MgZn3Pt6Si2 (R3m)

This crystal was derived from Mg2Pt3Si (R-3m) by replacing 75% of the Mg by Zn in an ordered pattern.

Method
The geometry is from PBEsol (our DFT code, 420 eV cutoff) under symmetry constraints. Values from the machine-learned potential PET-OMAD-S follow a separate relaxation.

Computing times, on virtual CPUs of a shared AMD EPYC server
Method | k-points | One run
PBEsol (our DFT code) | 7×7×7 | 98 s on 1 CPU
r2SCAN (our DFT code) | 7×7×7 | 78 s on 1 CPU
HSE06 (VASP) | 6×6×6 | not given
PET-OMAD-S | n/a | under 1 s on 1 CPU
One run is the wall time to compute the 12-atom cell from scratch, at fixed geometry with those k-points, plus any analysis of its bands, orbitals and charges, which differs between methods. HSE06 (VASP) takes its exact exchange from every second k-point along each axis.

A machine-learned potential finds that this structure, once disturbed, distorts and gains at least 52 meV per atom.

Structure
Trigonal, R3m (No. 160, hexagonal axes), with a = 5.390 Å, c = 21.999 Å
Mg 3a (0, 0, 0.1895)
Zn 3a (0, 0, 0.6891), 3a (0, 0, 0.3140), 3a (0, 0, 0.8109)
Si 3a (0, 0, 0.9995), 3a (0, 0, 0.4996)
Pt 9b (0.1670, 0.3339, 0.0822), 9b (0.0003, 0.5002, 0.2502)

Properties
Property | PBEsol | PET-OMAD-S
Formation energy (eV/atom) | −0.536 | −0.534
Volume per atom (Å³) | 15.37 | 15.36

It has no band gap in PBEsol. It has none in HSE06 either.

Stability
At 0 K, PBEsol finds it unstable, with imaginary vibration at the zone centre (down to 91i cm⁻¹).